Computed properties of Cs2SrZn2SeS3 (Cm)

Cs2SrZn2SeS3 was derived from Cs2SrZn2Se4 (C2/m) by replacing 75% of the Se by S in an ordered pattern.

Method
The geometry is from r2SCAN (our DFT code, 500 eV cutoff) under symmetry constraints. Single-point runs followed with G0W0@r2SCAN (VASP). Values from PBEsol (our DFT code) follow a separate relaxation.

Computing times, on virtual CPUs of a shared AMD EPYC server
Method | k-points | One run
r2SCAN (our DFT code) | 6×3×6 | 99 s on 1 CPU
PBEsol (our DFT code) | 6×3×6 | 72 s on 1 CPU
mBJ (VASP) | 6×3×6 | not given
TASK (VASP) | 6×3×6 | not given
HSE06 (our DFT code) | 3×2×3 | 64 s on 1 CPU
G0W0@r2SCAN (VASP) | 3×2×3 | not given
evGW0@PBEsol (VASP) | 2×1×2 | not given
One run is the wall time to compute the 9-atom cell from scratch, at fixed geometry with those k-points, plus any analysis of its bands, orbitals and charges, which differs between methods.

The G0W0@r2SCAN gap is rough, as its basis and k-mesh aren't fully converged. The formation energy's elemental references include the S8 molecule.

Structure
data_Cs2SrZn2SeS3
_symmetry_space_group_name_H-M 'Cm'
_symmetry_Int_Tables_number 8
_cell_length_a 16.145
_cell_length_b 4.158
_cell_length_c 8.266
_cell_angle_alpha 90
_cell_angle_beta 109.75
_cell_angle_gamma 90
loop_
_atom_site_label
_atom_site_fract_x
_atom_site_fract_y
_atom_site_fract_z
Zn1 0.6712 0 0.9648
Zn2 0.3285 0 0.03
S1 0.7933 0 0.8574
Se1 0.2055 0 0.1552
S2 0.532 0 0.7713
S3 0.4677 0 0.2226
Sr1 0.9969 0 0.9952
Cs1 0.8753 0 0.4596
Cs2 0.1296 0 0.5438

Stability
At 0 K, r2SCAN finds no imaginary vibration at the zone centre.

Properties
Band gap (eV): r2SCAN gives 2.77, G0W0@r2SCAN gives 3.87, PBEsol gives 2.24
Formation energy (eV/atom): r2SCAN gives −1.472, PBEsol gives −1.273
Volume per atom (Å³): r2SCAN gives 29.02, PBEsol gives 27.81
Mean static permittivity: r2SCAN gives 9.4, PBEsol gives 10.1
Bulk modulus (GPa): PBEsol gives 28

In r2SCAN the gap is direct; the valence edge is mainly S p. The self-consistent evGW0@PBEsol in the program VASP gives a band gap of 3.67 eV.